Relaxed structures: Ti2Mo2CN

One point defect at a time was put into Ti2Mo2CN: N vacancy; Mo vacancy. The perfect cell has 30 atoms. Its lattice was held, and the atoms relaxed.

A neutral N vacancy in Ti2Mo2CN (I-4m2), 30-atom cell, relaxed in PBEsol (VASP):
{"group": "I-4", "cell": {"a": 9.391, "c": 8.423}, "sites": [["C", "2c", 0, 0.5, 0.25], ["C", "8g", 0.0985, 0.1995, 0.7529], ["Mo", "4f", 0, 0.5, 0.0148], ["Mo", "8g", 0.0969, 0.1975, 0.5147], ["Mo", "8g", 0.0977, 0.1957, 0.9898], ["N", "8g", 0.1053, 0.6986, 0.4993], ["Ti", "4e", 0, 0, 0.2479], ["Ti", "8g", 0.1008, 0.6994, 0.7408], ["Ti", "8g", 0.1015, 0.7, 0.2578]]}

A neutral Mo vacancy in Ti2Mo2CN (I-4m2), 30-atom cell, relaxed in PBEsol (VASP):
29
Lattice="6.2996 -2.0999 4.2115 -6.2996 2.0999 4.2115 -2.0999 -6.2996 4.2115" pbc="T T T"
C 0 0 0.052
N -0.004 -2.12 2.119
Ti -0.001 -2.073 4.093
C -2.091 -2.102 4.201
C 2.1 -2.087 4.207
Ti 4.261 -2.118 4.154
Ti -2.103 -4.244 4.32
Ti 2.1 -4.2 4.279
Ti -2.16 0.003 4.323
Mo 2.098 -6.293 6.194
Mo -6.271 -2.136 6.182
Mo -2.129 -2.064 6.182
Mo 2.101 -2.106 6.194
N -2.096 -4.18 6.33
N 2.1 -4.2 6.305
N -2.115 0.014 6.327
Mo 4.211 -4.282 6.425
Mo -4.179 -4.135 6.44
Mo -0.011 -4.117 6.425
Mo -4.22 -0.065 6.44
Mo 0 0 6.377
Ti -2.099 -4.226 8.304
Ti 2.1 -4.2 8.326
Ti -6.36 -4.182 8.366
C -4.2 -4.213 8.418
C -0.008 -4.198 8.412
Ti 0.061 -6.302 8.534
Ti 0.003 -2.056 8.532
N 0.015 -6.313 10.539
